Relaxed structures: BC2N

In BC2N, one B atom in 8 was replaced by Al, S or Se. All runs used one cell of 32 atoms, in which the atoms and the lattice relaxed.

Al substituting for B in BC2N (Pmm2), 1 in 8, relaxed in PBEsol (VASP):
{"group": "Fmm2", "cell": {"a": 10.214, "b": 10.352, "c": 7.408}, "sites": [["Al", "4a", 0, 0, 0.5619], ["B", "4a", 0, 0, 0.0627], ["B", "8b", 0.25, 0.25, 0.0632], ["B", "8c", 0, 0.2485, 0.065], ["B", "8d", 0.2479, 0, 0.0605], ["C", "8c", 0, 0.1234, 0.191], ["C", "8c", 0, 0.1381, 0.7104], ["C", "16e", 0.1247, 0.129, 0.8133], ["C", "16e", 0.1282, 0.124, 0.304], ["C", "16e", 0.248, 0.1264, 0.6901], ["N", "8d", 0.1232, 0, 0.9376], ["N", "8d", 0.1386, 0, 0.4176], ["N", "16e", 0.1268, 0.2484, 0.4378]]}

S substituting for B in BC2N (Pmm2), 1 in 8, spin-polarized, relaxed in PBEsol (VASP):
{"group": "Fmm2", "cell": {"a": 10.244, "b": 10.306, "c": 7.503}, "sites": [["B", "4a", 0, 0, 0.0607], ["B", "8b", 0.25, 0.25, 0.0633], ["B", "8c", 0, 0.2488, 0.0641], ["B", "8d", 0.2478, 0, 0.5581], ["C", "8c", 0, 0.1235, 0.1898], ["C", "8c", 0, 0.1364, 0.7154], ["C", "16e", 0.1272, 0.1308, 0.8174], ["C", "16e", 0.1286, 0.1195, 0.2992], ["C", "16e", 0.2464, 0.1269, 0.6884], ["N", "8d", 0.1237, 0, 0.9385], ["N", "8d", 0.1459, 0, 0.4005], ["N", "16e", 0.1266, 0.2487, 0.4395], ["S", "4a", 0, 0, 0.5982]]}

Se substituting for B in BC2N (Pmm2), 1 in 8, relaxed in PBEsol (VASP):
{"group": "Fmm2", "cell": {"a": 10.247, "b": 10.52, "c": 7.566}, "sites": [["B", "4a", 0, 0, 0.0579], ["B", "8b", 0.25, 0.25, 0.0653], ["B", "8c", 0, 0.2439, 0.0669], ["B", "8d", 0.2477, 0, 0.5566], ["C", "8c", 0, 0.1204, 0.189], ["C", "8c", 0, 0.1441, 0.7206], ["C", "16e", 0.1272, 0.1325, 0.8212], ["C", "16e", 0.1291, 0.1137, 0.2911], ["C", "16e", 0.245, 0.127, 0.6888], ["N", "8d", 0.1236, 0, 0.9389], ["N", "8d", 0.1475, 0, 0.3929], ["N", "16e", 0.1267, 0.2449, 0.946], ["Se", "4a", 0, 0, 0.5892]]}
